Relaxed structures: In3GaTe4

Biaxial strain was applied to In3GaTe4 in the (110) plane. Positive strain is tensile. The atoms and the rest of the lattice relaxed, so that the only stress is the imposed one.

In3GaTe4 (I422), unstable to distortion according to a learned potential, relaxed in LDA (SIESTA):
{"group": "I422", "cell": {"a": 8.165, "c": 7.008}, "sites": [["Ga", "2a", 0, 0, 0], ["In", "2b", 0, 0, 0.5], ["In", "4c", 0, 0.5, 0], ["Te", "8j", 0.1919, 0.3081, 0.25]]}

In3GaTe4 (I422), -3% biaxial strain in the (110) plane, relaxed in r2SCAN (VASP):
{"group": "F222", "cell": {"a": 6.971, "b": 11.617, "c": 12.211}, "sites": [["Ga", "4a", 0, 0, 0], ["In", "4b", 0, 0, 0.5], ["In", "8j", 0.0016, 0.25, 0.25], ["Te", "8h", 0.25, 0.25, 0.0673], ["Te", "8i", 0.25, 0.0615, 0.75]]}

In3GaTe4 (I422), -3% biaxial strain in the (110) plane, relaxed in PBEsol (VASP):
{"group": "F222", "cell": {"a": 6.81, "b": 11.237, "c": 11.79}, "sites": [["Ga", "4a", 0, 0, 0], ["In", "4b", 0, 0, 0.5], ["In", "8j", 0.0021, 0.25, 0.25], ["Te", "8h", 0.25, 0.25, 0.0579], ["Te", "8i", 0.25, 0.0525, 0.75]]}

In3GaTe4 (I422), -3% biaxial strain in the (110) plane, relaxed in LDA (SIESTA):
{"group": "F222", "cell": {"a": 6.797, "b": 11.201, "c": 11.766}, "sites": [["Ga", "4a", 0, 0, 0], ["In", "4b", 0, 0, 0.5], ["In", "8j", 0.0023, 0.25, 0.25], ["Te", "8h", 0.25, 0.25, 0.0579], ["Te", "8i", 0.25, 0.0527, 0.75]]}

In3GaTe4 (I422), -1.5% biaxial strain in the (110) plane, relaxed in r2SCAN (VASP):
{"group": "F222", "cell": {"a": 7.078, "b": 11.797, "c": 12.088}, "sites": [["Ga", "4a", 0, 0, 0], ["In", "4b", 0, 0, 0.5], ["In", "8j", 0.0007, 0.25, 0.25], ["Te", "8h", 0.25, 0.25, 0.0673], ["Te", "8i", 0.25, 0.0644, 0.75]]}

In3GaTe4 (I422), -1.5% biaxial strain in the (110) plane, relaxed in PBEsol (VASP):
{"group": "F222", "cell": {"a": 6.916, "b": 11.41, "c": 11.684}, "sites": [["Ga", "4a", 0, 0, 0], ["In", "4b", 0, 0, 0.5], ["In", "8j", 0.001, 0.25, 0.25], ["Te", "8h", 0.25, 0.25, 0.0581], ["Te", "8i", 0.25, 0.0554, 0.75]]}

In3GaTe4 (I422), -1.5% biaxial strain in the (110) plane, relaxed in LDA (SIESTA):
{"group": "F222", "cell": {"a": 6.902, "b": 11.374, "c": 11.651}, "sites": [["Ga", "4a", 0, 0, 0], ["In", "4b", 0, 0, 0.5], ["In", "8j", 0.0011, 0.25, 0.25], ["Te", "8h", 0.25, 0.25, 0.058], ["Te", "8i", 0.25, 0.0554, 0.75]]}

In3GaTe4 (I422), +1.5% biaxial strain in the (110) plane, relaxed in r2SCAN (VASP):
{"group": "F222", "cell": {"a": 7.294, "b": 11.871, "c": 12.156}, "sites": [["Ga", "4a", 0, 0, 0], ["In", "4b", 0, 0, 0.5], ["In", "8j", 0.0006, 0.25, 0.25], ["Te", "8h", 0.25, 0.25, 0.0704], ["Te", "8i", 0.25, 0.0675, 0.75]]}

In3GaTe4 (I422), +1.5% biaxial strain in the (110) plane, relaxed in PBEsol (VASP):
{"group": "F222", "cell": {"a": 7.126, "b": 11.483, "c": 11.758}, "sites": [["Ga", "4a", 0, 0, 0], ["In", "4b", 0, 0, 0.5], ["In", "8j", 0.0008, 0.25, 0.25], ["Te", "8h", 0.25, 0.25, 0.0613], ["Te", "8i", 0.25, 0.0586, 0.75]]}

In3GaTe4 (I422), +1.5% biaxial strain in the (110) plane, relaxed in LDA (SIESTA):
{"group": "F222", "cell": {"a": 7.112, "b": 11.431, "c": 11.72}, "sites": [["Ga", "4a", 0, 0, 0], ["In", "4b", 0, 0, 0.5], ["In", "8j", 0.0011, 0.25, 0.25], ["Te", "8h", 0.25, 0.25, 0.0609], ["Te", "8i", 0.25, 0.0582, 0.75]]}

In3GaTe4 (I422), +3% biaxial strain in the (110) plane, relaxed in r2SCAN (VASP):
{"group": "F222", "cell": {"a": 7.402, "b": 11.775, "c": 12.336}, "sites": [["Ga", "4a", 0, 0, 0], ["In", "4b", 0, 0, 0.5], ["In", "8j", 0.0009, 0.25, 0.25], ["Te", "8h", 0.25, 0.25, 0.0734], ["Te", "8i", 0.25, 0.0677, 0.75]]}

In3GaTe4 (I422), +3% biaxial strain in the (110) plane, relaxed in PBEsol (VASP):
{"group": "F222", "cell": {"a": 7.232, "b": 11.37, "c": 11.932}, "sites": [["Ga", "4a", 0, 0, 0], ["In", "4b", 0, 0, 0.5], ["In", "8j", 0.0017, 0.25, 0.25], ["Te", "8h", 0.25, 0.25, 0.0643], ["Te", "8i", 0.25, 0.0588, 0.75]]}

In3GaTe4 (I422), +3% biaxial strain in the (110) plane, relaxed in LDA (SIESTA):
{"group": "F222", "cell": {"a": 7.218, "b": 11.324, "c": 11.894}, "sites": [["Ga", "4a", 0, 0, 0], ["In", "4b", 0, 0, 0.5], ["In", "8j", 0.0019, 0.25, 0.25], ["Te", "8h", 0.25, 0.25, 0.0637], ["Te", "8i", 0.25, 0.0584, 0.75]]}

In3GaTe4 (I422), +3% biaxial strain in the (110) plane, other dimensions held, relaxed in r2SCAN (VASP):
{"group": "F222", "cell": {"a": 7.402, "b": 11.976, "c": 12.336}, "sites": [["Ga", "4a", 0, 0, 0], ["In", "4b", 0, 0, 0.5], ["In", "8j", 0.0006, 0.25, 0.25], ["Te", "8h", 0.25, 0.25, 0.0737], ["Te", "8i", 0.25, 0.07, 0.75]]}

In3GaTe4 (I422), +3% biaxial strain in the (110) plane, other dimensions held, relaxed in PBEsol (VASP):
{"group": "F222", "cell": {"a": 7.232, "b": 11.584, "c": 11.932}, "sites": [["Ga", "4a", 0, 0, 0], ["In", "4b", 0, 0, 0.5], ["In", "8j", 0.0008, 0.25, 0.25], ["Te", "8h", 0.25, 0.25, 0.0651], ["Te", "8i", 0.25, 0.0614, 0.75]]}

In3GaTe4 (I422), +3% biaxial strain in the (110) plane, other dimensions held, relaxed in LDA (SIESTA):
{"group": "F222", "cell": {"a": 7.218, "b": 11.547, "c": 11.894}, "sites": [["Ga", "4a", 0, 0, 0], ["In", "4b", 0, 0, 0.5], ["In", "8j", 0.001, 0.25, 0.25], ["Te", "8h", 0.25, 0.25, 0.0645], ["Te", "8i", 0.25, 0.061, 0.75]]}
